Relaxed structures: Na2MgGeS4

In Na2MgGeS4, every Ge atom was replaced by Si, Ti or Sn. Each began in the structure of Na2MgGeS4, and the atoms and the lattice relaxed within its symmetry.

Na2MgGeS4 (I-42m), relaxed in LDA (GPAW):
{"group": "I-42m", "cell": {"a": 7.026, "c": 6.215}, "sites": [["Ge", "2b", 0, 0, 0.5], ["Mg", "2a", 0, 0, 0], ["Na", "4c", 0, 0.5, 0], ["S", "8i", 0.1762, 0.1762, 0.7212]]}

Na2MgGeS4 (I-42m), relaxed in r2SCAN (GPAW):
{"group": "I-42m", "cell": {"a": 7.234, "c": 6.315}, "sites": [["Ge", "2b", 0, 0, 0.5], ["Mg", "2a", 0, 0, 0], ["Na", "4c", 0, 0.5, 0], ["S", "8i", 0.1708, 0.1708, 0.7198]]}

Na2MgGeS4 (I-42m), relaxed in BLYP+D3 (SIESTA):
{"group": "I-42m", "cell": {"a": 7.372, "c": 6.422}, "sites": [["Ge", "2b", 0, 0, 0.5], ["Mg", "2a", 0, 0, 0], ["Na", "4c", 0, 0.5, 0], ["S", "8i", 0.171, 0.171, 0.7244]]}

Na2MgSiS4 (I-42m), relaxed in PBEsol (VASP):
{"group": "I-42m", "cell": {"a": 7.112, "c": 6.223}, "sites": [["Mg", "2a", 0, 0, 0], ["Na", "4c", 0, 0.5, 0], ["S", "8i", 0.1692, 0.1692, 0.7104], ["Si", "2b", 0, 0, 0.5]]}

Na2MgTiS4 (I-42m), relaxed in r2SCAN (GPAW):
{"group": "I-42m", "cell": {"a": 7.267, "c": 6.371}, "sites": [["Mg", "2a", 0, 0, 0], ["Na", "4c", 0, 0.5, 0], ["S", "8i", 0.172, 0.172, 0.7259], ["Ti", "2b", 0, 0, 0.5]]}

Na2MgTiS4 (I-42m), relaxed in HSE06 (VASP):
{"group": "I-42m", "cell": {"a": 7.293, "c": 6.352}, "sites": [["Mg", "2a", 0, 0, 0], ["Na", "4c", 0, 0.5, 0], ["S", "8i", 0.1707, 0.1707, 0.7248], ["Ti", "2b", 0, 0, 0.5]]}

Na2MgSnS4 (I-42m), relaxed in LDA (GPAW):
{"group": "I-42m", "cell": {"a": 7.124, "c": 6.365}, "sites": [["Mg", "2a", 0, 0, 0], ["Na", "4c", 0, 0.5, 0], ["S", "8i", 0.1824, 0.1824, 0.7406], ["Sn", "2b", 0, 0, 0.5]]}

Na2MgSnS4 (I-42m), relaxed in r2SCAN (GPAW):
{"group": "I-42m", "cell": {"a": 7.342, "c": 6.484}, "sites": [["Mg", "2a", 0, 0, 0], ["Na", "4c", 0, 0.5, 0], ["S", "8i", 0.1767, 0.1767, 0.7393], ["Sn", "2b", 0, 0, 0.5]]}

Na2MgSnS4 (I-42m), relaxed in HSE06 (VASP):
{"group": "I-42m", "cell": {"a": 7.361, "c": 6.479}, "sites": [["Mg", "2a", 0, 0, 0], ["Na", "4c", 0, 0.5, 0], ["S", "8i", 0.1756, 0.1756, 0.7391], ["Sn", "2b", 0, 0, 0.5]]}

Na2MgSnS4 (I-42m), relaxed in BLYP+D3 (SIESTA):
{"group": "I-42m", "cell": {"a": 7.505, "c": 6.621}, "sites": [["Mg", "2a", 0, 0, 0], ["Na", "4c", 0, 0.5, 0], ["S", "8i", 0.1758, 0.1758, 0.7443], ["Sn", "2b", 0, 0, 0.5]]}

Na2MgSiS4 (I-42m), held on the lattice of Na2MgGeS4, relaxed in PBEsol (VASP):
{"group": "I-42m", "cell": {"a": 7.148, "c": 6.285}, "sites": [["Mg", "2a", 0, 0, 0], ["Na", "4c", 0, 0.5, 0], ["S", "8i", 0.168, 0.168, 0.7097], ["Si", "2b", 0, 0, 0.5]]}

Na2MgSiS4 (I-42m), held on the lattice of Na2MgGeS4, relaxed in HSE06 (VASP):
{"group": "I-42m", "cell": {"a": 7.254, "c": 6.312}, "sites": [["Mg", "2a", 0, 0, 0], ["Na", "4c", 0, 0.5, 0], ["S", "8i", 0.164, 0.164, 0.7091], ["Si", "2b", 0, 0, 0.5]]}
